Relaxed structures: CoCrS2Br2

Biaxial strain was applied to a sheet of CoCrS2Br2 in its plane. Positive strain is tensile. Only the atoms relaxed in the strained cells.

A sheet of CoCrS2Br2, spin-polarized, relaxed in PBE (GPAW):
6
Lattice="3.4708 0 0 0 4.5966 0 0 0 18.5056" pbc="T T F"
Br 0 0 6.471
Co 1.735 0 8.163
S 1.735 2.298 8.622
S 0 0 9.611
Cr 0 2.298 10.211
Br 1.735 2.298 12.036

A sheet of CoCrS2Br2, -1% biaxial strain in its plane, spin-polarized, relaxed in PBE (GPAW):
6
Lattice="3.4363 0 0 0 4.5505 0 0 0 18.5056" pbc="T T F"
Br 0 0 6.447
Co 1.718 0 8.153
S 1.718 2.275 8.622
S 0 0 9.608
Cr 0 2.275 10.224
Br 1.718 2.275 12.059

A sheet of CoCrS2Br2, -0.5% biaxial strain in its plane, spin-polarized, relaxed in PBE (GPAW):
6
Lattice="3.4537 0 0 0 4.5735 0 0 0 18.5056" pbc="T T F"
Br 0 0 6.459
Co 1.727 0 8.158
S 1.727 2.287 8.622
S 0 0 9.609
Cr 0 2.287 10.218
Br 1.727 2.287 12.047

A sheet of CoCrS2Br2, +0.5% biaxial strain in its plane, spin-polarized, relaxed in PBE (GPAW):
6
Lattice="3.4884 0 0 0 4.6195 0 0 0 18.5056" pbc="T T F"
Br 0 0 6.483
Co 1.744 0 8.168
S 1.744 2.31 8.622
S 0 0 9.612
Cr 0 2.31 10.204
Br 1.744 2.31 12.024

A sheet of CoCrS2Br2, +1% biaxial strain in its plane, spin-polarized, relaxed in PBE (GPAW):
6
Lattice="3.5058 0 0 0 4.6425 0 0 0 18.5056" pbc="T T F"
Br 0 0 6.494
Co 1.753 0 8.172
S 1.753 2.321 8.622
S 0 0 9.614
Cr 0 2.321 10.198
Br 1.753 2.321 12.013
